Magnetic moments of K4V2O7 (C2/m)

The starting structure is Materials Project mp-557105.

Method
VASP relaxed the atoms and the lattice in PBE+U, with PBE PAW potentials (O, K_sv, V_pv), a 520 eV cutoff, Gaussian smearing of 0.05 eV, U = 3.25 eV on V d and 4×4×3 k-points along the computed cell's own vectors. r2SCAN was run once at that geometry, with no U, from the same starting spins. The spins are collinear and spin–orbit coupling is left out, so no moment has an orbital part. An atom's moment is the part within a sphere round it, so the atoms' moments needn't add up to the cell's.

Computing times, on virtual CPUs of a shared server
Method | k-points | Work | Runs | Total CPU time
PBE+U (VASP) | 4×4×3 | 1 cell of 13 atoms, relaxed | 5 | 2.6 h
r2SCAN (VASP) | 4×4×3 | 1 cell of 13 atoms, fixed geometry | 1 | 21 min
A total includes any relaxation, mostly from another method's geometry, and further runs for band edges, spin states, other properties or references, whose cells and meshes can differ.

The PBE+U formation energy is against the pure elements, each relaxed by the same method but with no U on V. It includes the fitted corrections of Wang et al. (2021) that the Materials Project uses: −0.687 eV for each O and −1.700 eV for each V. In a test on known compounds, such values lay typically 0.05 eV per atom from measured enthalpies, and over 0.18 in one case of ten. It doesn't show whether the crystal is stable against other compounds.

Results
Net spin moment of the 13-atom cell: PBE+U gives 0.00 μB, r2SCAN gives 0.01 μB
Formation energy: PBE+U gives −2.384 eV/atom
Volume: PBE+U gives 18.53 Å³ per atom

In PBE+U the state given has no atom with a moment of 0.1 μB or more, and a gap at the computed k-points. Its spins started with sizes of 3 μB on V. The crystal was first relaxed from a start with parallel spins, and two other patterns of signs were then tried at that geometry. Both ended with much the same moments as the first. An order that wasn't tried may lie lower. The relaxation kept the symmetry of the atoms and their starting spins. Any distortions of under 0.02 Å were then averaged out.

Structure
The crystal is monoclinic, C2/m (No. 12), with a = 10.497 Å, b = 6.345 Å, c = 7.378 Å, β = 101.3°. These and the sites are of the conventional cell, and the computed one has 13 atoms.

Element | Site | Position | Spin moment in PBE+U (μB) | Spin moment in r2SCAN (μB)
O | 4i | 0.7854, 0, 0.1402 | 0.00 | 0.00
O | 8j | 0.1178, 0.2787, 0.3272 | 0.00 | 0.00
O | 2b | 0, 1/2, 0 | 0.00 | 0.00
K | 4i | 0.3206, 0, 0.3059 | 0.00 | 0.00
K | 2c | 0, 0, 1/2 | 0.00 | 0.00
K | 2a | 0, 0, 0 | 0.00 | 0.00
V | 4i | 0.6359, 0, 0.2005 | 0.00 | 0.00